Relaxed structures: TiRh3

In TiRh3, one Rh atom in 24 was replaced by Mg or Zn. All runs used one cell of 32 atoms, in which the atoms and the lattice relaxed.

Mg substituting for Rh in TiRh3 (Pm-3m), 1 in 24, relaxed in r2SCAN:
{"group": "P4/mmm", "cell": {"a": 7.711, "c": 7.56}, "sites": [["Mg", "1a", 0, 0, 0], ["Rh", "1b", 0, 0, 0.5], ["Rh", "1c", 0.5, 0.5, 0], ["Rh", "1d", 0.5, 0.5, 0.5], ["Rh", "2e", 0, 0.5, 0.5], ["Rh", "2f", 0, 0.5, 0], ["Rh", "8s", 0, 0.251, 0.2499], ["Rh", "8t", 0.2505, 0.5, 0.2518], ["Ti", "4j", 0.2611, 0.2611, 0], ["Ti", "4k", 0.2484, 0.2484, 0.5]]}

Mg substituting for Rh in TiRh3 (Pm-3m), 1 in 24, relaxed in PBEsol:
{"group": "P4/mmm", "cell": {"a": 7.662, "c": 7.533}, "sites": [["Mg", "1a", 0, 0, 0], ["Rh", "1b", 0, 0, 0.5], ["Rh", "1c", 0.5, 0.5, 0], ["Rh", "1d", 0.5, 0.5, 0.5], ["Rh", "2e", 0, 0.5, 0.5], ["Rh", "2f", 0, 0.5, 0], ["Rh", "8s", 0, 0.2512, 0.2506], ["Rh", "8t", 0.2505, 0.5, 0.2515], ["Ti", "4j", 0.2605, 0.2605, 0], ["Ti", "4k", 0.2487, 0.2487, 0.5]]}

Mg substituting for Rh in TiRh3 (Pm-3m), 1 in 24, relaxed in HSE06:
{"group": "P4/mmm", "cell": {"a": 7.685, "c": 7.508}, "sites": [["Mg", "1a", 0, 0, 0], ["Rh", "1b", 0, 0, 0.5], ["Rh", "1c", 0.5, 0.5, 0], ["Rh", "1d", 0.5, 0.5, 0.5], ["Rh", "2e", 0, 0.5, 0.5], ["Rh", "2f", 0, 0.5, 0], ["Rh", "8s", 0, 0.2512, 0.2498], ["Rh", "8t", 0.2507, 0.5, 0.2515], ["Ti", "4j", 0.2618, 0.2618, 0], ["Ti", "4k", 0.2478, 0.2478, 0.5]]}

Mg substituting for Rh in TiRh3 (Pm-3m), 1 in 24, relaxed in HISS:
{"group": "P4/mmm", "cell": {"a": 7.667, "c": 7.477}, "sites": [["Mg", "1a", 0, 0, 0], ["Rh", "1b", 0, 0, 0.5], ["Rh", "1c", 0.5, 0.5, 0], ["Rh", "1d", 0.5, 0.5, 0.5], ["Rh", "2e", 0, 0.5, 0.5], ["Rh", "2f", 0, 0.5, 0], ["Rh", "8s", 0, 0.2511, 0.2495], ["Rh", "8t", 0.2508, 0.5, 0.2512], ["Ti", "4j", 0.2619, 0.2619, 0], ["Ti", "4k", 0.2476, 0.2476, 0.5]]}

Zn substituting for Rh in TiRh3 (Pm-3m), 1 in 24, relaxed in r2SCAN:
{"group": "P4/mmm", "cell": {"a": 7.684, "c": 7.556}, "sites": [["Rh", "1b", 0, 0, 0.5], ["Rh", "1c", 0.5, 0.5, 0], ["Rh", "1d", 0.5, 0.5, 0.5], ["Rh", "2e", 0, 0.5, 0.5], ["Rh", "2f", 0, 0.5, 0], ["Rh", "8s", 0, 0.2493, 0.2481], ["Rh", "8t", 0.2504, 0.5, 0.2508], ["Ti", "4j", 0.2565, 0.2565, 0], ["Ti", "4k", 0.2491, 0.2491, 0.5], ["Zn", "1a", 0, 0, 0]]}

Zn substituting for Rh in TiRh3 (Pm-3m), 1 in 24, relaxed in PBEsol:
{"group": "P4/mmm", "cell": {"a": 7.637, "c": 7.524}, "sites": [["Rh", "1b", 0, 0, 0.5], ["Rh", "1c", 0.5, 0.5, 0], ["Rh", "1d", 0.5, 0.5, 0.5], ["Rh", "2e", 0, 0.5, 0.5], ["Rh", "2f", 0, 0.5, 0], ["Rh", "8s", 0, 0.2494, 0.2485], ["Rh", "8t", 0.2504, 0.5, 0.2506], ["Ti", "4j", 0.2561, 0.2561, 0], ["Ti", "4k", 0.2492, 0.2492, 0.5], ["Zn", "1a", 0, 0, 0]]}

Zn substituting for Rh in TiRh3 (Pm-3m), 1 in 24, relaxed in HSE06:
{"group": "P4/mmm", "cell": {"a": 7.657, "c": 7.51}, "sites": [["Rh", "1b", 0, 0, 0.5], ["Rh", "1c", 0.5, 0.5, 0], ["Rh", "1d", 0.5, 0.5, 0.5], ["Rh", "2e", 0, 0.5, 0.5], ["Rh", "2f", 0, 0.5, 0], ["Rh", "8s", 0, 0.2496, 0.2484], ["Rh", "8t", 0.2506, 0.5, 0.2506], ["Ti", "4j", 0.2576, 0.2576, 0], ["Ti", "4k", 0.2487, 0.2487, 0.5], ["Zn", "1a", 0, 0, 0]]}

Zn substituting for Rh in TiRh3 (Pm-3m), 1 in 24, relaxed in HISS:
{"group": "P4/mmm", "cell": {"a": 7.637, "c": 7.483}, "sites": [["Rh", "1b", 0, 0, 0.5], ["Rh", "1c", 0.5, 0.5, 0], ["Rh", "1d", 0.5, 0.5, 0.5], ["Rh", "2e", 0, 0.5, 0.5], ["Rh", "2f", 0, 0.5, 0], ["Rh", "8s", 0, 0.2495, 0.2482], ["Rh", "8t", 0.2506, 0.5, 0.2503], ["Ti", "4j", 0.2576, 0.2576, 0], ["Ti", "4k", 0.2487, 0.2487, 0.5], ["Zn", "1a", 0, 0, 0]]}
